Relaxed structures from a DFT study of W on Ta's site in Ta3N5 (Cmcm)

They can include metastable forms and reference structures, such as a clean host or a free molecule. Learned potentials proposed many of the starting structures, and made any amorphous part.

A periodic cell (N50Ta29W, atomic moments summing to 0.9 μB), relaxed in r2SCAN:
80
Lattice="0 -10.2616 0 0 0 10.2984 -9.6807 -5.1308 0" pbc="T T T"
Ta -7.732 -11.642 0.617
Ta -3.867 -11.64 0.614
Ta -9.678 -6.504 0.622
Ta -5.805 -6.508 0.621
Ta -1.937 -6.51 0.622
N -9.678 -12.242 0.763
N -5.804 -12.237 0.765
N -7.75 -7.114 0.757
N -3.874 -7.108 0.757
N -1.933 -1.981 0.764
N -7.742 -9.786 1.227
N -3.863 -9.788 1.223
N 0.001 -9.789 1.237
N -5.815 -4.657 1.224
N -1.938 -4.655 1.227
N -7.745 -12.696 2.571
Ta -7.744 -8.255 2.578
Ta -3.882 -8.257 2.579
Ta -0.012 -8.238 2.567
N -5.81 -7.578 2.569
N -1.938 -7.566 2.566
Ta -5.822 -3.12 2.587
Ta -1.957 -3.118 2.583
N -3.875 -2.447 2.577
N -0.002 -2.412 2.596
N -7.752 -9.784 3.927
N -3.875 -9.79 3.922
N -5.817 -4.663 3.924
N -1.939 -4.655 3.927
N -0.009 -9.768 3.961
N -9.679 -12.241 4.378
N -5.814 -12.245 4.392
N -7.738 -7.107 4.393
N -3.863 -7.116 4.39
N -1.941 -1.978 4.394
Ta -7.756 -11.642 4.526
Ta -3.872 -11.64 4.533
Ta -9.666 -6.52 4.5
Ta -5.793 -6.508 4.539
Ta -1.92 -6.508 4.529
W -0.008 -8.96 5.776
Ta -7.739 -8.893 5.771
Ta -3.849 -8.896 5.769
Ta -5.84 -3.77 5.776
Ta -1.948 -3.759 5.774
N -7.775 -13.453 5.898
N -9.679 -8.252 5.91
N -5.805 -8.314 5.922
N -1.903 -8.325 5.905
N -3.874 -3.178 5.909
N -7.759 -10.756 6.37
N -3.862 -10.755 6.372
N -9.667 -5.566 6.401
N -5.801 -5.626 6.375
N -1.913 -5.625 6.37
N -9.675 -12.995 7.72
N -5.816 -12.966 7.716
Ta -7.745 -12.286 7.715
Ta -3.871 -12.289 7.716
N -7.741 -7.838 7.727
N -3.856 -7.834 7.721
Ta -5.79 -7.163 7.724
Ta -1.91 -7.155 7.719
N -1.937 -2.705 7.723
Ta -9.672 -7.174 7.751
N -7.742 -10.754 9.072
N -3.867 -10.754 9.072
N -9.679 -5.623 9.074
N -5.812 -5.623 9.073
N -1.934 -5.624 9.071
N -7.744 -13.426 9.547
N -5.804 -8.305 9.535
N -1.93 -8.295 9.547
N -3.875 -3.173 9.535
N -0.002 -3.173 9.527
Ta -7.74 -8.901 9.681
Ta -3.867 -8.901 9.679
Ta 0 -8.897 9.68
Ta -5.816 -3.773 9.682
Ta -1.949 -3.774 9.684

A periodic cell (N100Ta59W, charge +1), relaxed in r2SCAN:
160
Lattice="5.8084 -5.1308 10.2984 5.8084 -5.1308 -10.2984 13.553 5.1308 0" pbc="T T T"
Ta 15.493 -1.371 -9.678
N 13.556 -1.97 -9.533
N 5.81 -4.638 -9.058
Ta 9.675 -3.113 -7.721
Ta 13.544 -3.115 -7.721
N 11.612 -2.43 -7.719
N 15.488 -2.435 -7.72
N 9.678 -4.652 -6.374
N 13.552 -4.647 -6.372
N 15.488 0.479 -6.373
N 5.81 -4.618 -6.33
N 9.666 -1.981 -5.898
N 13.544 -1.97 -5.906
N 17.42 -1.958 -5.906
N 21.302 -1.96 -5.905
Ta 9.69 -6.502 -5.766
Ta 7.73 -1.359 -5.774
Ta 11.603 -1.369 -5.764
Ta 15.476 -1.372 -5.766
Ta 19.361 -1.408 -5.808
W 5.809 -3.843 -4.564
Ta 9.669 -3.768 -4.53
Ta 13.549 -3.763 -4.528
Ta 17.424 -3.756 -4.524
Ta 15.502 1.362 -4.528
N 3.934 -3.207 -4.4
N 7.685 -3.205 -4.398
N 11.608 -3.171 -4.387
N 15.492 -3.163 -4.385
N 19.363 -3.091 -4.392
N 13.563 1.96 -4.387
N 9.684 -5.616 -3.923
N 13.556 -5.614 -3.921
N 7.737 -0.491 -3.931
N 11.611 -0.486 -3.922
N 15.488 -0.485 -3.921
N 19.361 -0.411 -3.881
N 11.621 -7.834 -2.571
Ta 9.687 -7.151 -2.571
Ta 13.561 -7.148 -2.574
N 5.81 -2.718 -2.584
N 9.662 -2.703 -2.59
N 13.548 -2.696 -2.576
N 17.426 -2.699 -2.568
N 21.299 -2.7 -2.568
Ta 3.898 -2.013 -2.572
Ta 7.729 -2.013 -2.572
Ta 11.61 -2.019 -2.577
Ta 15.488 -2.019 -2.57
N 11.627 2.434 -2.575
N 15.512 2.426 -2.589
Ta 13.569 3.109 -2.579
Ta 19.365 -2.035 -2.519
N 9.677 -5.612 -1.227
N 13.558 -5.609 -1.226
N 17.425 -5.613 -1.221
N 21.306 -5.615 -1.222
N 3.885 -0.485 -1.227
N 7.739 -0.483 -1.227
N 11.618 -0.48 -1.225
N 15.494 -0.482 -1.222
N 19.363 -0.486 -1.224
N 9.685 -8.291 -0.757
N 13.557 -8.288 -0.759
N 3.876 -3.157 -0.757
N 7.74 -3.156 -0.758
N 11.609 -3.157 -0.765
N 15.485 -3.16 -0.758
N 19.361 -3.166 -0.76
N 9.687 1.971 -0.76
N 13.563 1.979 -0.763
Ta 11.624 -8.89 -0.621
Ta 5.808 -3.758 -0.615
Ta 9.674 -3.758 -0.62
Ta 13.546 -3.757 -0.619
Ta 17.414 -3.766 -0.609
Ta 21.31 -3.768 -0.61
Ta 7.748 1.369 -0.617
Ta 11.624 1.372 -0.621
Ta 15.496 1.37 -0.619
Ta 9.669 -6.489 0.615
Ta 13.566 -6.49 0.614
Ta 17.429 -6.5 0.622
Ta 3.874 -1.368 0.62
Ta 7.743 -1.368 0.622
Ta 11.615 -1.365 0.618
Ta 15.489 -1.367 0.622
Ta 19.359 -1.368 0.634
Ta 13.557 3.775 0.612
N 11.618 -7.089 0.757
N 15.493 -7.101 0.76
N 5.808 -1.975 0.766
N 9.68 -1.968 0.761
N 13.552 -1.967 0.76
N 17.425 -1.971 0.765
N 21.295 -1.971 0.762
N 11.625 3.163 0.766
N 15.488 3.164 0.767
N 5.808 -4.649 1.227
N 9.673 -4.641 1.225
N 13.552 -4.641 1.226
N 17.422 -4.647 1.23
N 21.301 -4.649 1.229
N 3.871 0.484 1.225
N 7.742 0.483 1.226
N 11.621 0.488 1.227
N 15.49 0.487 1.228
Ta 11.615 -8.2 2.536
N 9.677 -7.553 2.567
N 13.556 -7.553 2.567
Ta 5.812 -3.116 2.579
Ta 9.68 -3.106 2.576
Ta 13.549 -3.106 2.575
Ta 17.419 -3.111 2.582
Ta 21.296 -3.113 2.58
N 3.874 -2.435 2.578
N 7.745 -2.427 2.578
N 11.617 -2.419 2.578
N 15.489 -2.422 2.58
N 19.363 -2.428 2.578
Ta 11.602 2.018 2.573
Ta 15.501 2.017 2.573
N 13.554 2.732 2.602
N 5.818 -4.651 3.928
N 9.685 -4.645 3.923
N 13.553 -4.644 3.922
N 17.416 -4.648 3.926
N 11.624 0.493 3.93
N 15.482 0.491 3.93
N 11.617 -7.098 4.371
N 5.813 -1.974 4.392
N 9.684 -1.971 4.395
N 13.554 -1.972 4.394
N 17.429 -1.968 4.395
N 21.311 -1.98 4.401
Ta 9.695 -6.492 4.523
Ta 7.748 -1.367 4.535
Ta 11.62 -1.362 4.536
Ta 15.49 -1.364 4.536
Ta 19.37 -1.373 4.536
Ta 5.814 -3.765 5.77
Ta 9.687 -3.76 5.771
Ta 13.557 -3.76 5.771
Ta 17.43 -3.763 5.77
Ta 15.493 1.374 5.774
N 3.872 -3.165 5.914
N 7.749 -3.162 5.914
N 11.622 -3.154 5.912
N 15.493 -3.155 5.912
N 9.694 -5.623 6.367
N 11.635 -0.474 6.382
N 15.477 -0.475 6.381
N 19.369 -0.487 6.378
N 9.686 -2.703 7.724
N 13.558 -2.703 7.725
Ta 11.626 -2.016 7.728
Ta 15.498 -2.018 7.727
N 19.373 -0.479 9.077
N 11.621 -3.158 9.539
Ta 9.686 -3.761 9.68

A periodic cell (N100Ta59W, charge -1, atomic moments summing to 1.7 μB), relaxed in r2SCAN:
160
Lattice="5.8084 -5.1308 10.2984 5.8084 -5.1308 -10.2984 13.553 5.1308 0" pbc="T T T"
Ta 15.493 -1.366 -9.679
N 13.556 -1.967 -9.537
N 5.811 -4.638 -9.08
Ta 9.682 -3.11 -7.722
Ta 13.555 -3.108 -7.722
N 11.62 -2.428 -7.728
N 15.493 -2.427 -7.723
N 5.804 -4.639 -6.423
N 9.674 -4.646 -6.377
N 13.551 -4.647 -6.375
N 15.499 0.483 -6.374
N 9.682 -1.974 -5.911
N 13.552 -1.971 -5.908
N 17.428 -1.966 -5.897
N 21.294 -1.963 -5.897
Ta 9.679 -6.495 -5.769
Ta 7.738 -1.371 -5.766
Ta 11.613 -1.373 -5.763
Ta 15.491 -1.366 -5.766
Ta 19.362 -1.34 -5.719
W 5.808 -3.789 -4.626
Ta 9.658 -3.759 -4.524
Ta 13.546 -3.758 -4.53
Ta 17.423 -3.762 -4.529
Ta 15.515 1.373 -4.522
N 3.912 -3.188 -4.391
N 7.712 -3.18 -4.395
N 11.613 -3.163 -4.386
N 15.486 -3.164 -4.384
N 19.362 -3.19 -4.392
N 13.56 1.965 -4.386
N 9.676 -5.613 -3.925
N 13.554 -5.614 -3.924
N 7.753 -0.486 -3.921
N 11.62 -0.486 -3.92
N 15.496 -0.483 -3.922
N 19.379 -0.463 -3.884
N 11.62 -7.829 -2.576
Ta 9.684 -7.149 -2.576
Ta 13.558 -7.149 -2.576
N 9.674 -2.708 -2.575
N 13.551 -2.702 -2.57
N 17.422 -2.698 -2.575
N 21.302 -2.702 -2.576
Ta 3.902 -2.024 -2.573
Ta 7.725 -2.024 -2.578
Ta 11.612 -2.025 -2.575
Ta 15.491 -2.018 -2.574
Ta 19.366 -2.007 -2.589
N 11.621 2.425 -2.569
N 15.497 2.423 -2.573
Ta 13.567 3.104 -2.571
N 5.81 -2.675 -2.536
N 9.681 -5.611 -1.227
N 13.561 -5.609 -1.229
N 17.431 -5.613 -1.226
N 21.301 -5.615 -1.224
N 3.876 -0.485 -1.222
N 7.748 -0.484 -1.222
N 11.619 -0.482 -1.223
N 15.492 -0.481 -1.222
N 19.357 -0.48 -1.213
N 9.68 -8.291 -0.762
N 13.556 -8.291 -0.762
N 11.618 -3.159 -0.756
N 15.492 -3.16 -0.758
N 19.363 -3.163 -0.758
N 9.684 1.97 -0.756
N 13.555 1.972 -0.754
N 3.868 -3.159 -0.743
N 7.751 -3.159 -0.744
Ta 11.617 -8.893 -0.623
Ta 5.809 -3.76 -0.635
Ta 9.68 -3.759 -0.616
Ta 13.555 -3.757 -0.618
Ta 17.431 -3.758 -0.619
Ta 21.292 -3.76 -0.619
Ta 7.748 1.365 -0.616
Ta 11.622 1.369 -0.613
Ta 15.49 1.371 -0.612
Ta 9.679 -6.497 0.613
Ta 13.56 -6.496 0.613
Ta 17.429 -6.497 0.617
Ta 3.874 -1.37 0.622
Ta 7.745 -1.368 0.62
Ta 11.619 -1.365 0.621
Ta 15.491 -1.365 0.621
Ta 19.363 -1.364 0.621
Ta 13.556 3.769 0.629
N 11.62 -7.09 0.746
N 15.493 -7.098 0.756
N 5.81 -1.959 0.769
N 9.684 -1.968 0.766
N 13.555 -1.969 0.764
N 17.426 -1.969 0.763
N 21.298 -1.969 0.758
N 11.619 3.164 0.765
N 15.488 3.164 0.769
N 5.813 -4.647 1.236
N 9.678 -4.648 1.229
N 13.556 -4.646 1.227
N 17.428 -4.647 1.227
N 21.297 -4.646 1.227
N 3.871 0.485 1.226
N 7.746 0.485 1.229
N 11.619 0.484 1.229
N 15.488 0.484 1.232
Ta 11.615 -8.211 2.561
N 9.679 -7.554 2.567
N 13.56 -7.552 2.567
Ta 5.805 -3.114 2.574
Ta 9.678 -3.112 2.578
Ta 13.553 -3.113 2.579
Ta 17.425 -3.113 2.578
Ta 21.295 -3.111 2.578
N 3.872 -2.43 2.578
N 7.747 -2.429 2.577
N 11.62 -2.43 2.577
N 15.492 -2.429 2.576
N 19.363 -2.434 2.578
Ta 11.623 2.024 2.584
Ta 15.479 2.023 2.585
N 13.554 2.691 2.577
N 5.813 -4.652 3.928
N 9.668 -4.647 3.927
N 13.566 -4.646 3.928
N 17.426 -4.649 3.926
N 11.613 0.482 3.925
N 15.494 0.481 3.927
N 11.618 -7.052 4.362
N 5.81 -1.97 4.395
N 9.682 -1.971 4.393
N 13.555 -1.968 4.392
N 17.429 -1.971 4.39
N 21.302 -1.973 4.388
Ta 9.691 -6.498 4.536
Ta 7.743 -1.368 4.532
Ta 11.618 -1.369 4.535
Ta 15.495 -1.371 4.535
Ta 19.37 -1.374 4.538
Ta 5.81 -3.768 5.767
Ta 9.683 -3.765 5.77
Ta 13.561 -3.764 5.77
Ta 17.438 -3.764 5.769
Ta 15.49 1.366 5.769
N 3.877 -3.166 5.911
N 7.747 -3.164 5.913
N 11.62 -3.166 5.912
N 15.495 -3.163 5.913
N 9.683 -5.619 6.377
N 11.614 -0.487 6.376
N 15.497 -0.487 6.378
N 19.365 -0.488 6.381
N 9.683 -2.702 7.725
N 13.556 -2.702 7.727
Ta 11.624 -2.02 7.725
Ta 15.499 -2.022 7.727
N 19.366 -0.484 9.074
N 11.62 -3.161 9.539
Ta 9.683 -3.765 9.681

A periodic cell (N100Ta59W, charge -2, atomic moments summing to 0.8 μB), relaxed in r2SCAN:
160
Lattice="5.8084 -5.1308 10.2984 5.8084 -5.1308 -10.2984 13.553 5.1308 0" pbc="T T T"
Ta 15.494 -1.361 -9.674
N 13.556 -1.964 -9.535
N 5.821 -4.625 -9.102
Ta 9.681 -3.108 -7.72
Ta 13.558 -3.101 -7.72
N 11.618 -2.422 -7.723
N 15.492 -2.415 -7.713
N 5.779 -4.665 -6.529
N 9.674 -4.643 -6.375
N 13.552 -4.643 -6.374
N 15.501 0.486 -6.372
N 9.682 -1.977 -5.901
N 13.551 -1.967 -5.904
N 17.435 -1.953 -5.881
N 21.283 -1.944 -5.883
Ta 9.675 -6.49 -5.766
Ta 7.738 -1.358 -5.765
Ta 11.613 -1.372 -5.758
Ta 15.494 -1.36 -5.762
Ta 19.361 -1.29 -5.624
W 5.809 -3.814 -4.734
Ta 9.66 -3.761 -4.517
Ta 13.55 -3.753 -4.529
Ta 17.431 -3.757 -4.522
Ta 15.516 1.369 -4.515
N 3.926 -3.203 -4.402
N 7.696 -3.198 -4.409
N 11.613 -3.161 -4.385
N 15.483 -3.154 -4.381
N 19.36 -3.241 -4.38
N 13.561 1.963 -4.387
N 9.676 -5.609 -3.919
N 13.558 -5.609 -3.922
N 7.761 -0.486 -3.917
N 11.618 -0.482 -3.916
N 15.495 -0.48 -3.914
N 19.367 -0.42 -3.79
N 11.622 -7.818 -2.577
Ta 9.683 -7.143 -2.571
Ta 13.558 -7.144 -2.574
N 9.67 -2.71 -2.581
N 13.55 -2.7 -2.568
N 17.421 -2.692 -2.571
N 21.302 -2.689 -2.574
Ta 3.917 -2.027 -2.579
Ta 7.711 -2.025 -2.584
Ta 11.609 -2.024 -2.573
Ta 15.492 -2.015 -2.567
Ta 19.363 -1.976 -2.621
N 11.624 2.425 -2.567
N 15.506 2.417 -2.579
Ta 13.573 3.104 -2.568
N 5.813 -2.651 -2.518
N 9.678 -5.604 -1.225
N 13.559 -5.604 -1.226
N 17.432 -5.608 -1.223
N 21.301 -5.608 -1.22
N 3.876 -0.484 -1.224
N 7.749 -0.482 -1.224
N 11.615 -0.478 -1.221
N 15.495 -0.476 -1.217
N 19.356 -0.482 -1.18
N 9.682 -8.285 -0.761
N 13.557 -8.285 -0.762
N 11.614 -3.154 -0.755
N 15.49 -3.155 -0.753
N 9.684 1.974 -0.753
N 13.559 1.969 -0.754
N 3.873 -3.155 -0.742
N 7.748 -3.156 -0.744
N 19.362 -3.161 -0.746
Ta 11.618 -8.9 -0.623
Ta 5.81 -3.767 -0.635
Ta 9.676 -3.754 -0.614
Ta 13.555 -3.752 -0.616
Ta 17.44 -3.749 -0.619
Ta 21.286 -3.747 -0.619
Ta 7.75 1.369 -0.616
Ta 11.625 1.375 -0.608
Ta 15.495 1.377 -0.604
Ta 9.685 -6.498 0.616
Ta 13.55 -6.497 0.617
Ta 17.427 -6.494 0.62
Ta 3.871 -1.368 0.622
Ta 7.743 -1.366 0.618
Ta 11.616 -1.357 0.624
Ta 15.492 -1.358 0.625
Ta 19.363 -1.351 0.633
Ta 13.556 3.786 0.643
N 11.618 -7.078 0.744
N 15.493 -7.096 0.759
N 5.808 -1.955 0.771
N 9.683 -1.961 0.769
N 13.554 -1.962 0.766
N 17.426 -1.966 0.771
N 21.296 -1.967 0.765
N 11.618 3.171 0.769
N 15.488 3.17 0.773
N 9.678 -4.643 1.228
N 13.554 -4.642 1.229
N 17.426 -4.644 1.23
N 21.299 -4.642 1.229
N 3.867 0.489 1.226
N 7.75 0.489 1.228
N 11.617 0.49 1.234
N 15.491 0.489 1.237
N 5.812 -4.634 1.253
Ta 11.612 -8.207 2.605
N 9.673 -7.546 2.574
N 13.564 -7.545 2.575
Ta 5.798 -3.105 2.579
Ta 9.674 -3.107 2.577
Ta 13.552 -3.107 2.578
Ta 17.424 -3.111 2.581
Ta 21.295 -3.11 2.582
N 3.867 -2.416 2.588
N 7.744 -2.421 2.58
N 11.617 -2.428 2.579
N 15.489 -2.424 2.581
N 19.362 -2.437 2.589
Ta 11.64 2.032 2.597
Ta 15.458 2.033 2.597
N 13.55 2.666 2.563
N 5.81 -4.647 3.935
N 9.659 -4.64 3.928
N 13.579 -4.637 3.929
N 17.421 -4.648 3.93
N 11.601 0.485 3.929
N 15.501 0.489 3.932
N 11.619 -6.99 4.375
N 5.81 -1.963 4.402
N 9.681 -1.97 4.395
N 13.555 -1.963 4.396
N 17.427 -1.968 4.394
N 21.3 -1.976 4.4
Ta 9.688 -6.489 4.539
Ta 7.74 -1.363 4.535
Ta 11.615 -1.365 4.537
Ta 15.495 -1.363 4.54
Ta 19.368 -1.371 4.545
Ta 5.809 -3.759 5.771
Ta 9.682 -3.762 5.774
Ta 13.565 -3.761 5.775
Ta 17.44 -3.76 5.773
Ta 15.483 1.372 5.777
N 3.878 -3.157 5.914
N 7.749 -3.16 5.916
N 11.622 -3.168 5.915
N 15.496 -3.159 5.916
N 9.675 -5.619 6.382
N 11.602 -0.488 6.377
N 15.51 -0.485 6.382
N 19.369 -0.483 6.382
N 9.687 -2.699 7.726
N 13.56 -2.698 7.728
Ta 11.625 -2.015 7.728
Ta 15.504 -2.015 7.731
N 19.364 -0.49 9.063
N 11.62 -3.16 9.541
Ta 9.682 -3.764 9.681

A periodic cell (N100Ta59W, atomic moments summing to 0.9 μB), relaxed in r2SCAN:
160
Lattice="5.8084 -5.1308 10.2984 5.8084 -5.1308 -10.2984 13.553 5.1308 0" pbc="T T T"
Ta 15.491 -1.37 -9.681
N 13.555 -1.971 -9.54
N 5.81 -4.643 -9.063
Ta 9.679 -3.11 -7.724
Ta 13.55 -3.112 -7.724
N 11.617 -2.429 -7.729
N 15.49 -2.432 -7.728
N 9.679 -4.646 -6.379
N 13.551 -4.647 -6.376
N 15.492 0.484 -6.377
N 5.807 -4.625 -6.343
N 9.677 -1.973 -5.913
N 13.55 -1.971 -5.912
N 17.422 -1.961 -5.908
N 21.299 -1.958 -5.906
Ta 9.682 -6.493 -5.768
Ta 7.735 -1.374 -5.774
Ta 11.611 -1.372 -5.766
Ta 15.484 -1.365 -5.767
Ta 19.36 -1.371 -5.8
W 5.81 -3.809 -4.523
Ta 9.66 -3.757 -4.53
Ta 13.545 -3.758 -4.531
Ta 17.424 -3.753 -4.529
Ta 15.513 1.373 -4.529
N 3.907 -3.185 -4.397
N 7.716 -3.183 -4.399
N 11.614 -3.161 -4.387
N 15.491 -3.163 -4.384
N 19.361 -3.113 -4.386
N 13.56 1.969 -4.387
N 9.68 -5.612 -3.926
N 13.555 -5.614 -3.925
N 7.745 -0.491 -3.928
N 11.617 -0.483 -3.923
N 15.492 -0.481 -3.925
N 19.365 -0.425 -3.907
N 11.619 -7.83 -2.574
Ta 9.687 -7.145 -2.576
Ta 13.559 -7.148 -2.577
N 5.81 -2.728 -2.587
N 9.671 -2.699 -2.577
N 13.551 -2.696 -2.573
N 17.424 -2.692 -2.57
N 21.298 -2.694 -2.571
Ta 3.887 -2.022 -2.579
Ta 7.737 -2.021 -2.581
Ta 11.613 -2.018 -2.579
Ta 15.487 -2.014 -2.576
N 11.62 2.433 -2.573
N 15.5 2.432 -2.576
Ta 13.563 3.11 -2.578
Ta 19.364 -2.031 -2.542
N 9.683 -5.611 -1.226
N 13.557 -5.61 -1.228
N 17.426 -5.612 -1.227
N 21.304 -5.613 -1.226
N 3.881 -0.487 -1.229
N 7.743 -0.487 -1.228
N 11.62 -0.479 -1.224
N 15.49 -0.479 -1.223
N 19.362 -0.484 -1.231
N 9.684 -8.291 -0.761
N 13.556 -8.29 -0.762
N 3.876 -3.159 -0.756
N 7.743 -3.159 -0.755
N 11.614 -3.157 -0.761
N 15.486 -3.158 -0.759
N 19.362 -3.164 -0.769
N 9.683 1.971 -0.762
N 13.558 1.976 -0.759
Ta 11.621 -8.889 -0.618
Ta 5.81 -3.759 -0.617
Ta 9.678 -3.758 -0.619
Ta 13.548 -3.758 -0.62
Ta 17.416 -3.764 -0.616
Ta 21.307 -3.765 -0.617
Ta 7.746 1.366 -0.62
Ta 11.621 1.372 -0.619
Ta 15.493 1.373 -0.618
Ta 9.677 -6.495 0.616
Ta 13.561 -6.495 0.614
Ta 17.428 -6.501 0.618
Ta 3.874 -1.369 0.619
Ta 7.745 -1.369 0.619
Ta 11.617 -1.365 0.618
Ta 15.489 -1.365 0.62
Ta 19.361 -1.37 0.623
Ta 13.556 3.769 0.614
N 11.618 -7.095 0.757
N 15.492 -7.101 0.754
N 5.809 -1.975 0.762
N 9.682 -1.968 0.763
N 13.553 -1.967 0.762
N 17.425 -1.97 0.759
N 21.296 -1.97 0.756
N 11.621 3.164 0.763
N 15.489 3.164 0.764
N 5.808 -4.651 1.224
N 9.677 -4.645 1.225
N 13.552 -4.645 1.224
N 17.422 -4.648 1.223
N 21.298 -4.648 1.223
N 3.873 0.483 1.222
N 7.743 0.483 1.223
N 11.618 0.488 1.228
N 15.489 0.489 1.23
Ta 11.615 -8.223 2.56
N 9.681 -7.556 2.566
N 13.556 -7.553 2.566
Ta 5.809 -3.115 2.579
Ta 9.68 -3.111 2.577
Ta 13.55 -3.111 2.576
Ta 17.421 -3.112 2.577
Ta 21.296 -3.111 2.576
N 3.875 -2.434 2.574
N 7.747 -2.43 2.575
N 11.619 -2.426 2.576
N 15.489 -2.426 2.575
N 19.362 -2.431 2.571
Ta 11.61 2.023 2.576
Ta 15.493 2.023 2.579
N 13.554 2.729 2.591
N 5.811 -4.651 3.925
N 9.678 -4.649 3.924
N 13.556 -4.649 3.924
N 17.424 -4.647 3.924
N 11.622 0.49 3.927
N 15.483 0.489 3.928
N 11.618 -7.102 4.377
N 5.811 -1.972 4.391
N 9.684 -1.971 4.393
N 13.555 -1.971 4.39
N 17.426 -1.967 4.386
N 21.304 -1.972 4.385
Ta 9.693 -6.504 4.527
Ta 7.745 -1.367 4.532
Ta 11.62 -1.365 4.533
Ta 15.491 -1.367 4.534
Ta 19.37 -1.375 4.534
Ta 5.811 -3.765 5.767
Ta 9.684 -3.765 5.768
Ta 13.559 -3.765 5.767
Ta 17.435 -3.761 5.767
Ta 15.488 1.377 5.769
N 3.871 -3.165 5.913
N 7.747 -3.165 5.912
N 11.62 -3.16 5.909
N 15.492 -3.158 5.91
N 9.688 -5.624 6.37
N 11.629 -0.476 6.376
N 15.48 -0.476 6.376
N 19.365 -0.485 6.377
N 9.684 -2.701 7.722
N 13.555 -2.702 7.724
Ta 11.624 -2.018 7.722
Ta 15.495 -2.019 7.723
N 19.368 -0.479 9.075
N 11.619 -3.161 9.535
Ta 9.684 -3.764 9.677

A periodic cell (N50Ta29W, charge +1), relaxed in HSE06:
80
Lattice="0 -10.2616 0 0 0 10.2984 -9.6807 -5.1308 0" pbc="T T T"
Ta -7.729 -11.633 0.613
Ta -3.87 -11.632 0.61
Ta -9.677 -6.494 0.626
Ta -5.804 -6.5 0.609
Ta -1.947 -6.5 0.613
N -5.806 -12.242 0.763
N -7.747 -7.111 0.767
N -3.876 -7.11 0.762
N -0.001 -7.102 0.763
N -1.933 -1.981 0.766
N -7.735 -9.778 1.216
N -3.863 -9.782 1.212
N -0.002 -9.776 1.233
N -5.822 -4.65 1.213
N -1.952 -4.646 1.217
Ta -0.009 -8.21 2.537
N -7.747 -12.694 2.566
Ta -3.877 -8.256 2.574
Ta -7.733 -8.249 2.571
N -5.805 -7.574 2.578
N -1.939 -7.56 2.566
Ta -5.826 -3.125 2.574
Ta -1.968 -3.119 2.572
N -3.88 -2.444 2.578
N -0.002 -2.398 2.602
N -7.752 -9.774 3.932
N -3.872 -9.789 3.929
N -5.809 -4.659 3.93
N -1.923 -4.643 3.932
N -9.676 -14.884 3.987
N -5.827 -12.253 4.395
N -7.742 -7.107 4.389
N -3.857 -7.122 4.395
N -0.001 -7.107 4.365
N -1.943 -1.974 4.388
Ta -7.762 -11.623 4.527
Ta -3.89 -11.638 4.534
Ta -5.79 -6.509 4.532
Ta -1.917 -6.492 4.524
Ta 0 -1.422 4.492
W -0.003 -8.968 5.732
Ta -7.738 -8.883 5.769
Ta -3.86 -8.9 5.766
Ta -5.824 -3.768 5.763
Ta -1.943 -3.752 5.772
N -7.805 -13.459 5.907
N -5.8 -8.301 5.915
N -1.868 -8.33 5.901
N -9.678 -8.212 5.91
N -3.875 -3.168 5.915
N -7.769 -10.746 6.359
N -3.875 -10.75 6.364
N -5.809 -5.619 6.362
N -1.914 -5.616 6.358
N -0.003 -0.395 6.408
N -9.677 -12.972 7.717
N -5.824 -12.959 7.704
Ta -7.75 -12.27 7.724
Ta -3.871 -12.28 7.722
N -7.74 -7.822 7.722
N -3.848 -7.829 7.7
Ta -5.783 -7.149 7.72
Ta -1.903 -7.137 7.725
N -1.933 -2.693 7.721
Ta -9.666 -7.159 7.774
N -7.743 -10.74 9.077
N -3.866 -10.746 9.078
N -9.675 -5.611 9.084
N -5.803 -5.616 9.076
N -1.925 -5.61 9.075
N -7.747 -13.408 9.534
N -9.678 -8.281 9.529
N -5.798 -8.287 9.525
N -1.929 -8.277 9.535
N -3.878 -3.157 9.526
Ta -7.732 -8.889 9.682
Ta -3.865 -8.892 9.678
Ta -0.001 -8.882 9.679
Ta -5.817 -3.763 9.678
Ta -1.949 -3.759 9.682

A periodic cell (N50Ta29W, charge -1, net moment 2 μB), relaxed in HSE06:
80
Lattice="0 -10.2616 0 0 0 10.2984 -9.6807 -5.1308 0" pbc="T T T"
Ta -7.745 -11.637 0.602
Ta -3.875 -11.639 0.611
Ta -5.814 -6.51 0.613
Ta -1.943 -6.51 0.609
Ta -0.006 -1.363 0.629
N -5.813 -12.245 0.764
N -7.757 -7.111 0.762
N -3.885 -7.114 0.757
N -0.007 -7.102 0.754
N -1.946 -1.982 0.766
N -7.752 -9.786 1.216
N -3.884 -9.787 1.213
N -0.003 -9.776 1.216
N -5.818 -4.656 1.217
N -1.947 -4.655 1.215
N -7.749 -12.701 2.57
Ta -7.777 -8.255 2.577
Ta -3.9 -8.256 2.576
Ta -0.022 -8.229 2.557
N -5.822 -7.571 2.567
N -1.954 -7.57 2.561
Ta -5.825 -3.123 2.579
Ta -1.948 -3.125 2.584
N -0.014 -2.464 2.572
N -3.883 -2.438 2.575
N -7.74 -9.786 3.928
N -3.88 -9.79 3.924
N -0.026 -9.792 3.88
N -5.824 -4.662 3.929
N -1.97 -4.66 3.929
N -0.008 -7.056 4.348
N -5.817 -12.254 4.383
N -7.755 -7.108 4.389
N -3.881 -7.121 4.379
N -1.945 -1.984 4.393
Ta -7.757 -11.642 4.529
Ta -3.876 -11.641 4.529
Ta -5.813 -6.512 4.532
Ta -1.936 -6.512 4.533
Ta 0 -1.356 4.599
W -0.015 -8.915 5.654
Ta -7.743 -8.899 5.76
Ta -3.855 -8.891 5.77
Ta -5.841 -3.761 5.774
Ta -1.951 -3.763 5.766
N -7.776 -13.438 5.905
N -5.806 -8.298 5.918
N -1.917 -8.318 5.914
N -3.882 -3.163 5.908
N -0.002 -3.201 5.909
N -7.732 -10.756 6.366
N -3.871 -10.75 6.363
N -9.659 -5.608 6.409
N -5.814 -5.619 6.364
N -1.945 -5.626 6.362
N -5.814 -12.968 7.717
Ta -7.758 -12.285 7.707
Ta -3.872 -12.285 7.714
N -7.741 -7.838 7.722
N -3.871 -7.841 7.72
Ta -5.798 -7.157 7.716
Ta -1.903 -7.152 7.714
Ta -9.674 -7.139 7.699
N -1.942 -2.704 7.714
N 0 -7.798 7.766
N -7.747 -10.746 9.076
N -3.876 -10.748 9.075
N -5.808 -5.618 9.075
N -1.942 -5.616 9.075
N -0.012 -0.491 9.089
N -7.741 -13.422 9.541
N -5.814 -8.286 9.532
N -1.943 -8.291 9.541
N -3.876 -3.157 9.53
N -0.006 -3.16 9.532
Ta -7.761 -8.889 9.678
Ta -3.88 -8.893 9.675
Ta -0.006 -8.901 9.652
Ta -5.817 -3.768 9.681
Ta -1.939 -3.763 9.68
